Relaxed structures: CaS

In CaS, every Ca atom was replaced by Sr or Ba. Each began in the structure of CaS, and the atoms and the lattice relaxed within its symmetry.

SrS (Fm-3m), held on the lattice of CaS, relaxed in PBEsol (Quantum ESPRESSO):
{"group": "Fm-3m", "cell": {"a": 5.632}, "sites": [["S", "4b", 0, 0, 0.5], ["Sr", "4a", 0, 0, 0]]}

SrS (Fm-3m), held on the lattice of CaS, relaxed in PBE (VASP):
{"group": "Fm-3m", "cell": {"a": 5.71}, "sites": [["S", "4b", 0, 0, 0.5], ["Sr", "4a", 0, 0, 0]]}

SrS (Fm-3m), held on the lattice of CaS, relaxed in r2SCAN (VASP):
{"group": "Fm-3m", "cell": {"a": 5.702}, "sites": [["S", "4b", 0, 0, 0.5], ["Sr", "4a", 0, 0, 0]]}
